Relaxed structures: Si4C3Ge

In Si4C3Ge, every Si atom was replaced by Sn or Pb. Each began in the structure of Si4C3Ge, and the atoms and the lattice relaxed within its symmetry.

Si4C3Ge (R3m), unstable to distortion according to a learned potential, relaxed in rev-vdW-DF2 (VASP):
{"group": "R3m", "cell": {"a": 3.048, "c": 40.134}, "sites": [["C", "3a", 0, 0, 0.0005], ["C", "3a", 0, 0, 0.2707], ["C", "3a", 0, 0, 0.7302], ["Ge", "3a", 0, 0, 0.4756], ["Si", "3a", 0, 0, 0.2234], ["Si", "3a", 0, 0, 0.4131], ["Si", "3a", 0, 0, 0.6832], ["Si", "3a", 0, 0, 0.9534]]}
